Relaxed structures: Ir2Ni

In Ir2Ni, a fraction x of the Ir atoms was replaced by Co. Every composition used one cell of 9 atoms with 6 of these sites, and the atoms and the lattice relaxed.

Ir2Ni (P-3m1), spin-polarized, relaxed in LDA (VASP):
{"group": "P-3m1", "cell": {"a": 2.662, "c": 6.286}, "sites": [["Ir", "2d", "1/3", "2/3", 0.3234], ["Ni", "1a", 0, 0, 0]]}

Ir2Ni (P-3m1), spin-polarized, relaxed in vdW-DF2 (VASP):
{"group": "P-3m1", "cell": {"a": 2.782, "c": 6.562}, "sites": [["Ir", "2d", "1/3", "2/3", 0.3229], ["Ni", "1a", 0, 0, 0]]}

CoIr5Ni3 (P31m), spin-polarized, relaxed in PBEsol (our DFT code):
{"group": "P31m", "cell": {"a": 4.561, "c": 6.29}, "sites": [["Co", "1a", 0, 0, 0.3317], ["Ir", "2b", "1/3", "2/3", 0.3235], ["Ir", "3c", 0, 0.3314, 0.6716], ["Ni", "3c", 0, 0.6699, 0.0022]]}

Co4Ir2Ni3 (C2/m), spin-polarized, relaxed in PBEsol (our DFT code):
{"group": "C2/m", "cell": {"a": 4.342, "b": 7.545, "c": 6.177, "beta": 90.7}, "sites": [["Co", "8j", 0.1667, 0.3318, 0.3332], ["Ir", "4i", 0.171, 0, 0.331], ["Ni", "2b", 0, 0.5, 0], ["Ni", "4g", 0, 0.1697, 0]]}

Co4Ir2Ni3 (C2/m), spin-polarized, relaxed in LDA (VASP) (doubtful):
{"group": "C2/m", "cell": {"a": 4.301, "b": 7.43, "c": 6.105, "beta": 90.55}, "sites": [["Co", "8j", 0.1675, 0.3323, 0.3338], ["Ir", "4i", 0.1729, 0, 0.3306], ["Ni", "2b", 0, 0.5, 0], ["Ni", "4g", 0, 0.1692, 0]]}

Co4Ir2Ni3 (C2/m), spin-polarized, relaxed in vdW-DF2 (VASP):
{"group": "C2/m", "cell": {"a": 4.541, "b": 7.876, "c": 6.443, "beta": 90.56}, "sites": [["Co", "8j", 0.1652, 0.3319, 0.3341], ["Ir", "4i", 0.1696, 0, 0.3294], ["Ni", "2b", 0, 0.5, 0], ["Ni", "4g", 0, 0.1707, 0]]}

Co5IrNi3 (P31m), spin-polarized, relaxed in PBEsol (our DFT code):
{"group": "P31m", "cell": {"a": 4.3, "c": 6.111}, "sites": [["Co", "2b", "1/3", "2/3", 0.3374], ["Co", "3c", 0, 0.337, 0.6683], ["Ir", "1a", 0, 0, 0.3343], ["Ni", "3c", 0, 0.6638, 0.9953]]}

Co2Ni (P-3m1), spin-polarized, relaxed in r2SCAN (our DFT code):
{"group": "P-3m1", "cell": {"a": 2.463, "c": 6.062}, "sites": [["Co", "2d", "1/3", "2/3", 0.3357], ["Ni", "1a", 0, 0, 0]]}

Co2Ni (P-3m1), spin-polarized, relaxed in vdW-DF2 (VASP):
{"group": "P-3m1", "cell": {"a": 2.541, "c": 6.245}, "sites": [["Co", "2d", "1/3", "2/3", 0.6625], ["Ni", "1a", 0, 0, 0]]}
